MoWO5 (Pmma)

This crystal was built from RuWO5 (Pmm2; itself made from Ta2O5 by substitution) by replacing Ru by Mo.

Structure relaxed by PBE in the program VASP. Relaxed separately: the machine-learned potential PET-OMat-S.

Computing times, on virtual CPUs of a shared server
Method | k-points | One run
PBE (VASP) | 4×8×5 | 3.6 min on 4 CPUs
PET-OMat-S | n/a | under 1 s on 1 CPU
One run is the wall time to compute the 14-atom cell from scratch, at fixed geometry with those k-points, plus any analysis of its bands, orbitals and charges, which differs between methods.

A machine-learned potential finds that this structure, once disturbed, distorts and gains at least 27 meV per atom. The density of states is a broadened average over interpolated bands, and can be 20% or more from the value at the Fermi level itself. PBE often misses the gap of magnetic compounds like this one. The spins were started parallel, and another order may lie lower.

data_MoWO5
_symmetry_space_group_name_H-M 'Pmma'
_symmetry_Int_Tables_number 51
_cell_length_a 7.288
_cell_length_b 3.805
_cell_length_c 6.208
_cell_angle_alpha 90
_cell_angle_beta 90
_cell_angle_gamma 90
loop_
_atom_site_label
_atom_site_fract_x
_atom_site_fract_y
_atom_site_fract_z
O1 0 0.5 0.5
O2 0.75 0.5 0.0491
O3 0.0666 0 0.1821
O4 0.25 0 0.6443
Mo1 0 0 0.5
W1 0.75 0 0.0269

At 0 K, PET-OMat-S finds it unstable, with imaginary vibration at the zone centre (down to 68i cm⁻¹).

Property | PBE | PET-OMat-S
Formation energy (eV/atom) | −1.964 | n/a
Spin moment per atom (μB) | 0.17 | n/a
Volume per atom (Å³) | 12.30 | 12.56
Density of states within 0.4 eV of E_F (states/eV per atom) | 0.26 | n/a

It has no band gap in PBE, and the states at the Fermi level are mainly Mo d and W d.